Sr3AuN (Pm-3m)

This crystal was derived from Mg3AuN (Pm-3m) by replacing Mg by Sr.

Method
We optimised the atoms and lattice with plane-wave r2SCAN in our DFT code, keeping the symmetry. For comparison we relaxed it with the hybrid HSE06 (our DFT code).

Computing times, on virtual CPUs of a shared AMD EPYC server
Method | k-points | One run
r2SCAN (our DFT code) | 8×8×8 | 28 s on 1 CPU
TM (VASP) | 8×8×8 | not given
r2SCAN+SOC (our DFT code) | 8×8×8 | 42 s on 1 CPU
HSE06 (our DFT code) | 7×7×7 | 29 s on 4 CPUs
One run is the wall time to compute the 5-atom cell from scratch, at fixed geometry with those k-points, plus any analysis of its bands, orbitals and charges, which differs between methods.

A machine-learned potential finds that this structure, once disturbed, distorts and gains at least 19 meV per atom. The plasma energy is the unscreened one, from the bands' slopes on the Fermi surface, which was sampled on a fine grid of its own, and not on the k-mesh. It is not the plasmon's energy, which is shifted by transitions between bands. Among metals that have been measured, Drude fits to optical data mostly come within 10% of such values for simple and noble metals. They are up to about 40% lower for transition metals and their compounds, and lower still for strongly correlated ones. Spin-orbit coupling can matter with Au: in tests on metals with 5d elements, it lowered the plasma energy by 5% typically and 17% at most. The product ρλ of resistivity and mean free path follows from the Fermi surface alone, which was sampled on a fine grid of its own, and not on the k-mesh. It assumes one mean free path λ for all electrons, and gives neither ρ nor λ by itself. The smaller it is, the less resistivity a thin film's or wire's surfaces add. As a guide to real films it is rough: among metals that have been measured, fits to resistivity against thickness match it for some, and are larger for most, at times tenfold. Spin-orbit coupling can matter with Au: in tests on W and Pt, it raised ρλ by 10 to 25%. HSE06 tends to make a metal's bands too wide and its moments too large, so a GGA is often nearer to measurement.

Structure
The crystal is cubic (Pm-3m). Its primitive cell in fractional coordinates:
a, b, c = 5.16, 5.16, 5.16 Å; α, β, γ = 90°, 90°, 90°
N 0.5 0.5 0.5
Sr 0 0.5 0.5
Sr 0.5 0 0.5
Sr 0.5 0.5 0
Au 0 0 0

Stability
At 0 K, PBEsol in our DFT code finds no imaginary vibration at the zone centre, though the machine-learned potential PET-OMAD-S finds it unstable, with imaginary vibration in a supercell of 40 atoms (down to 40i cm⁻¹).

Properties
Property | r2SCAN | HSE06
Formation energy (eV/atom) | −0.645 | −0.506
Volume per atom (Å³) | 27.48 | 27.80
Drude plasma energy (mean over directions), in eV | 3.18 | n/a
Resistivity times mean free path, ρλ (mean over directions), in 10⁻¹⁶ Ω m² | 24.6 | n/a

It has no band gap in r2SCAN. It has none in HSE06 either.